Relaxed structures: ScGa2Al2N5

Hydrostatic pressure was applied to ScGa2Al2N5. The atoms and the lattice relaxed at each pressure.

ScGa2Al2N5 (R3m), relaxed in SCAN (VASP):
{"group": "R3m", "cell": {"a": 3.189, "c": 39.423}, "sites": [["Al", "3a", 0, 0, 0.0016], ["Al", "3a", 0, 0, 0.3981], ["Ga", "3a", 0, 0, 0.6037], ["Ga", "3a", 0, 0, 0.7959], ["N", "3a", 0, 0, 0.1461], ["N", "3a", 0, 0, 0.35], ["N", "3a", 0, 0, 0.5545], ["N", "3a", 0, 0, 0.746], ["N", "3a", 0, 0, 0.9538], ["Sc", "3a", 0, 0, 0.2002]]}

ScGa2Al2N5 (R3m), at 2.5 GPa, relaxed in PBEsol (VASP):
{"group": "R3m", "cell": {"a": 3.174, "c": 39.229}, "sites": [["Al", "3a", 0, 0, 0.0016], ["Al", "3a", 0, 0, 0.3982], ["Ga", "3a", 0, 0, 0.6035], ["Ga", "3a", 0, 0, 0.7962], ["N", "3a", 0, 0, 0.1463], ["N", "3a", 0, 0, 0.35], ["N", "3a", 0, 0, 0.5543], ["N", "3a", 0, 0, 0.7463], ["N", "3a", 0, 0, 0.9536], ["Sc", "3a", 0, 0, 0.2]]}

ScGa2Al2N5 (R3m), at 2.5 GPa, relaxed in SCAN (VASP):
{"group": "R3m", "cell": {"a": 3.175, "c": 39.264}, "sites": [["Al", "3a", 0, 0, 0.0016], ["Al", "3a", 0, 0, 0.3981], ["Ga", "3a", 0, 0, 0.6037], ["Ga", "3a", 0, 0, 0.7959], ["N", "3a", 0, 0, 0.1461], ["N", "3a", 0, 0, 0.35], ["N", "3a", 0, 0, 0.5545], ["N", "3a", 0, 0, 0.746], ["N", "3a", 0, 0, 0.9538], ["Sc", "3a", 0, 0, 0.2001]]}

ScGa2Al2N5 (R3m), at 5 GPa, relaxed in PBEsol (VASP):
{"group": "R3m", "cell": {"a": 3.16, "c": 39.071}, "sites": [["Al", "3a", 0, 0, 0.6018], ["Al", "3a", 0, 0, 0.9984], ["Ga", "3a", 0, 0, 0.2039], ["Ga", "3a", 0, 0, 0.3964], ["N", "3a", 0, 0, 0.0464], ["N", "3a", 0, 0, 0.2537], ["N", "3a", 0, 0, 0.4457], ["N", "3a", 0, 0, 0.65], ["N", "3a", 0, 0, 0.8537], ["Sc", "3a", 0, 0, 0.8]]}

ScGa2Al2N5 (R3m), at 5 GPa, relaxed in SCAN (VASP):
{"group": "R3m", "cell": {"a": 3.161, "c": 39.117}, "sites": [["Al", "3a", 0, 0, 0.6019], ["Al", "3a", 0, 0, 0.9984], ["Ga", "3a", 0, 0, 0.2041], ["Ga", "3a", 0, 0, 0.3963], ["N", "3a", 0, 0, 0.0462], ["N", "3a", 0, 0, 0.2539], ["N", "3a", 0, 0, 0.4455], ["N", "3a", 0, 0, 0.65], ["N", "3a", 0, 0, 0.8539], ["Sc", "3a", 0, 0, 0.7999]]}

ScGa2Al2N5 (R3m), at 10 GPa, relaxed in PBEsol (VASP):
{"group": "R3m", "cell": {"a": 3.134, "c": 38.779}, "sites": [["Al", "3a", 0, 0, 0.6017], ["Al", "3a", 0, 0, 0.9984], ["Ga", "3a", 0, 0, 0.2039], ["Ga", "3a", 0, 0, 0.3964], ["N", "3a", 0, 0, 0.0464], ["N", "3a", 0, 0, 0.2537], ["N", "3a", 0, 0, 0.4456], ["N", "3a", 0, 0, 0.65], ["N", "3a", 0, 0, 0.8538], ["Sc", "3a", 0, 0, 0.8001]]}

ScGa2Al2N5 (R3m), at 10 GPa, relaxed in SCAN (VASP):
{"group": "R3m", "cell": {"a": 3.137, "c": 38.849}, "sites": [["Al", "3a", 0, 0, 0.6019], ["Al", "3a", 0, 0, 0.9984], ["Ga", "3a", 0, 0, 0.2041], ["Ga", "3a", 0, 0, 0.3963], ["N", "3a", 0, 0, 0.0462], ["N", "3a", 0, 0, 0.2539], ["N", "3a", 0, 0, 0.4454], ["N", "3a", 0, 0, 0.65], ["N", "3a", 0, 0, 0.8539], ["Sc", "3a", 0, 0, 0.8]]}
